K2Mn2Sb2O7 (P-3m1)

The starting structure is that of K2Sb2Al2O7 (P-3m1), with Al replaced by Mn.

VASP relaxed the atoms and the lattice in PBE+U, with PBE PAW potentials (O, K_sv, Mn_pv, Sb), a 520 eV cutoff, Gaussian smearing of 0.05 eV, U = 3.9 eV on Mn d and 4×4×3 k-points along the computed cell's own vectors. r2SCAN was run once at that geometry, with no U, from the same starting spins. The spins are collinear and spin–orbit coupling is left out, so no moment has an orbital part. An atom's moment is the part within a sphere round it, so the atoms' moments needn't add up to the cell's. In a test, such moments on V to Ni lay typically 0.2 to 0.4 μB from measured ordered moments. In a test, a search of spin orders like the one below ended with antiparallel spins for three in four known antiferromagnets, and with parallel ones for seven in eight ferromagnets.

Computing times, on virtual CPUs of a shared Intel Xeon server
Method | k-points | Work | Runs | Total CPU time
PBE+U (VASP) | 4×4×3 | 1 cell of 13 atoms, relaxed | 7 | 5 h
r2SCAN (VASP) | 4×4×3 | 1 cell of 13 atoms, fixed geometry | 1 | 17 min
A total includes any relaxation, mostly from another method's geometry, and further runs for band edges, spin states, other properties or references, whose cells and meshes can differ.

A machine-learned potential finds that the relaxed structure, once disturbed, distorts and gains about 33 meV per atom or more. In a metal, r2SCAN tends to overstate moments. The PBE+U formation energy is against the pure elements, each relaxed by the same method but with no U on Mn. It includes the fitted corrections of Wang et al. (2021) that the Materials Project uses: −0.687 eV for each O and −1.668 eV for each Mn. In a test on known compounds, such values lay typically 0.05 eV per atom from measured enthalpies, and over 0.18 in one case of ten. It doesn't show whether the crystal is stable against other compounds.

Property | Method and value
Net spin moment of the 13-atom cell | PBE+U gives 8.00 μB, r2SCAN gives 8.00 μB
Formation energy | PBE+U gives −1.839 eV/atom
Volume | PBE+U gives 20.12 Å³ per atom

In PBE+U the state given has parallel spins, and no gap or one of under 0.1 eV. Its spins started with sizes of 5 μB on Mn. The crystal was first relaxed from a start with parallel spins, and two other patterns of signs were then tried at that geometry. The first state is the one given. The nearest other had antiparallel spins that cancel, and lay 51 meV per atom of Mn above it. An order that wasn't tried may lie lower. The relaxation kept the symmetry of the atoms and their starting spins. Any distortions of under 0.02 Å were then averaged out.

The crystal is trigonal, P-3m1 (No. 164), with a = 6.023 Å, c = 8.324 Å. These and the sites are of the conventional cell, and the computed one has 13 atoms.

Element | Site | Position | Spin moment in PBE+U (μB) | Spin moment in r2SCAN (μB)
O | 6i | 0.3525, 0.1763, 0.2972 | −0.03 | 0.02
O | 1a | 0, 0, 0 | −0.22 | −0.09
K | 2d | 1/3, 2/3, 0.4066 | 0.00 | 0.00
Mn | 2c | 0, 0, 0.2211 | 4.00 | 3.75
Sb | 2d | 2/3, 1/3, 0.1653 | 0.03 | 0.03